Cr2Rh3Zn (P4/mmm)

The starting structure is a calculated one from the Alexandria database (agm005783425).

How was it computed?
The geometry is from PBEsol (our DFT code, 420 eV cutoff) under symmetry constraints. Single-point runs followed with the hybrid HSE06 (our DFT code). Values from r2SCAN (our DFT code) follow a separate relaxation.

Computing times, on virtual CPUs of a shared AMD EPYC server
Method | k-points | One run
PBEsol (our DFT code) | 12×12×4 | 58 s on 1 CPU
r2SCAN (our DFT code) | 12×12×4 | 44 s on 1 CPU
v2-sregTM (VASP) | 12×12×4 | not given
HSE06 (our DFT code) | 11×11×4 | 58 s on 8 CPUs
HSE12s (our DFT code) | 11×11×4 | 89 s on 8 CPUs
PBEsol+DMFT (w2dynamics) | 12×12×4 | not given
One run is the wall time to compute the 6-atom cell from scratch, at fixed geometry with those k-points, plus any analysis of its bands, orbitals and charges, which differs between methods. DMFT's k-points and times are for primitive cells, which can have fewer atoms, and one run covers its bands and all the iterations of its loop.

HSE06 tends to make a metal's bands too wide and its moments too large, so a GGA is often nearer to measurement. The density of states is a broadened average over interpolated bands, and can be 20% or more from the value at the Fermi level itself. Bulk Cr2Rh3Zn was computed with parallel spins. At its relaxed geometry under PBEsol, the lower of two antiparallel starts ends within 15 meV per magnetic atom, so the true order is left open.

Where are the atoms?
The crystal is tetragonal (P4/mmm). Its primitive cell in extended XYZ format, in Å:
6
Lattice="2.9879 0 0 0 2.9879 0 0 0 8.8533" pbc="T T T"
Cr 0 0 1.513
Cr 0 0 7.34
Zn 0 0 4.427
Rh 1.494 1.494 0
Rh 1.494 1.494 2.905
Rh 1.494 1.494 5.948

What does the calculation predict?
Property | Method and value
Formation energy (eV/atom) | PBEsol gives −0.068, r2SCAN gives −0.203
Spin moment per atom (μB) | PBEsol gives 0.87, HSE06 gives 1.00, r2SCAN gives 0.96
Volume per atom (Å³) | PBEsol gives 13.17, r2SCAN gives 13.55
Bulk modulus (GPa) | PBEsol gives 221, r2SCAN gives 194
Density of states at E_F (states/eV per atom) | PBEsol gives 1.07, HSE06 gives 0.47, r2SCAN gives 0.79
Shear modulus (GPa) | PBEsol gives 54, r2SCAN gives 72

It has no band gap in PBEsol, and the states at the Fermi level are mainly Cr d and Rh d. It has none in HSE06 or HSE12s either. The machine-learned potential MACE-MPA-0 has no result, as it relaxes the parent to another structure. Dynamical mean-field theory (PBEsol+DMFT in w2dynamics; U = 4.5 eV and J = 0.7 eV on Cr d; U = 4.5 eV and J = 0.67 eV on Rh d) describes the paramagnet at 600 K. Such results depend on U and J. The paramagnet is a bad metal, in which d electrons of Cr scatter too strongly to form quasiparticles, so it has no mass enhancement. It has unscreened d moments of up to 2.8 μB.

What is known of its stability?
At 0 K, PBEsol finds no imaginary vibration at the zone centre.